Computed properties of SrYAuSe2S (Pm)

SrYAuSe2S was derived from SrYAuSe3 (P21/m) by replacing 33.3% of the Se by S in an ordered pattern.

The geometry is from HSE06 (VASP, 450 eV cutoff) under symmetry constraints. Single-point runs followed with the hybrid M08-SO (VASP). Values from r2SCAN (VASP) and the machine-learned potential PET-OMAD-S follow a separate relaxation.

Computing times, on virtual CPUs of a shared Intel Xeon server
Method | k-points | One run
HSE06 (VASP) | 2×4×2 | 12 min on 16 CPUs
r2SCAN (VASP) | 3×6×3 | 6.2 min on 2 CPUs
M08-SO (VASP) | 2×3×2 | 7.3 min on 12 CPUs
PET-OMAD-S | n/a | under 1 s on 1 CPU
One run is the wall time to compute the 12-atom cell from scratch, at fixed geometry with those k-points, plus any analysis of its bands, orbitals and charges, which differs between methods. Semilocal runs correct the energies, forces and stresses of HSE06 (VASP) for a coarse k-mesh, and a single run's time leaves them out.

A machine-learned potential finds that this structure, once disturbed, distorts and gains at least 50 meV per atom. The formation energy's elemental references include the S8 molecule. M08-SO is a global hybrid meta-GGA of the Minnesota family, with many parameters that were fitted to molecules. M08-SO typically makes a semiconductor's gap 1.7 eV too wide. The HSE06 k-mesh is coarse, which can put its gap about 0.05 eV off.

The crystal is monoclinic (Pm). Its primitive cell in POSCAR format:
SrYAuSe2S
1.0
8.3807 0 0.2521
0 4.0944 0
-2.5103 0 8.8062
Se S Sr Y Au
4 2 2 2 2
Direct
0.099 0.75 0.8695
0.5674 0.75 0.8431
0.4361 0.25 0.1523
0.7322 0.75 0.4853
0.9011 0.25 0.1391
0.2535 0.25 0.518
0.194 0.75 0.2465
0.8101 0.25 0.761
0.6824 0.75 0.166
0.3248 0.25 0.8265
0.1074 0.75 0.5821
0.8921 0.25 0.4105

Property | Method and value
Band gap (eV) | HSE06 gives 1.30, r2SCAN gives 0.59, M08-SO gives 3.45
Formation energy (eV/atom) | HSE06 gives −1.664, r2SCAN gives −1.721, PET-OMAD-S gives −1.517
Volume per atom (Å³) | HSE06 gives 25.40, r2SCAN gives 25.47, PET-OMAD-S gives 24.49
Bulk modulus (GPa) | PET-OMAD-S gives 50
Harmonic-mean electron mass (m_e) | r2SCAN gives 0.369

In HSE06 the gap is nearly direct; the valence edge is mainly Au d and Se p.

At 0 K, PET-OMAD-S finds no imaginary vibration in a supercell of 24 atoms.